Relaxed structures: TiS2

In TiS2, one S atom in 18 was replaced by I or Bi. All runs used one cell of 27 atoms, in which the atoms and the lattice relaxed.

I substituting for S in TiS2 (P-3m1), 1 in 18, relaxed in r2SCAN+D3(BJ):
{"group": "R3m", "cell": {"a": 10.279, "c": 17.662}, "sites": [["I", "3a", 0, 0, 0.677], ["S", "3a", 0, 0, 0.0331], ["S", "3a", 0, 0, 0.3647], ["S", "9b", 0.1094, 0.2189, 0.8559], ["S", "9b", 0.1096, 0.2191, 0.5245], ["S", "9b", 0.1102, 0.5551, 0.859], ["S", "18c", 0.001, 0.3356, 0.6989], ["Ti", "9b", 0.2145, 0.4289, 0.449], ["Ti", "9b", 0.2199, 0.1099, 0.1138], ["Ti", "9b", 0.2209, 0.4419, 0.1084]]}

I substituting for S in TiS2 (P-3m1), 1 in 18, relaxed in rVV10:
{"group": "R3m", "cell": {"a": 10.402, "c": 17.727}, "sites": [["I", "3a", 0, 0, 0.6765], ["S", "3a", 0, 0, 0.0325], ["S", "3a", 0, 0, 0.3636], ["S", "9b", 0.1093, 0.2187, 0.5248], ["S", "9b", 0.1095, 0.2189, 0.8567], ["S", "9b", 0.1101, 0.5551, 0.8598], ["S", "18c", 0.001, 0.3321, 0.0315], ["Ti", "9b", 0.2141, 0.4281, 0.45], ["Ti", "9b", 0.2193, 0.1096, 0.1141], ["Ti", "9b", 0.2206, 0.4412, 0.1073]]}

Bi substituting for S in TiS2 (P-3m1), 1 in 18, relaxed in r2SCAN+D3(BJ):
{"group": "R3m", "cell": {"a": 10.196, "c": 17.541}, "sites": [["Bi", "3a", 0, 0, 0.9984], ["S", "3a", 0, 0, 0.3645], ["S", "3a", 0, 0, 0.6949], ["S", "9b", 0.1068, 0.2136, 0.8587], ["S", "9b", 0.109, 0.5545, 0.1918], ["S", "9b", 0.111, 0.5555, 0.8605], ["S", "18c", 0.002, 0.3286, 0.0313], ["Ti", "9b", 0.2166, 0.4332, 0.7878], ["Ti", "9b", 0.2195, 0.1097, 0.4458], ["Ti", "9b", 0.2213, 0.4426, 0.4402]]}

Bi substituting for S in TiS2 (P-3m1), 1 in 18, relaxed in rVV10:
{"group": "R3m", "cell": {"a": 10.317, "c": 17.726}, "sites": [["Bi", "3a", 0, 0, 0.6648], ["S", "3a", 0, 0, 0.0309], ["S", "3a", 0, 0, 0.3611], ["S", "9b", 0.1066, 0.2132, 0.5254], ["S", "9b", 0.1089, 0.5545, 0.8587], ["S", "9b", 0.1111, 0.2221, 0.8607], ["S", "18c", 0.002, 0.3284, 0.6978], ["Ti", "9b", 0.2161, 0.4322, 0.4554], ["Ti", "9b", 0.2189, 0.1094, 0.1126], ["Ti", "9b", 0.2211, 0.4422, 0.1061]]}
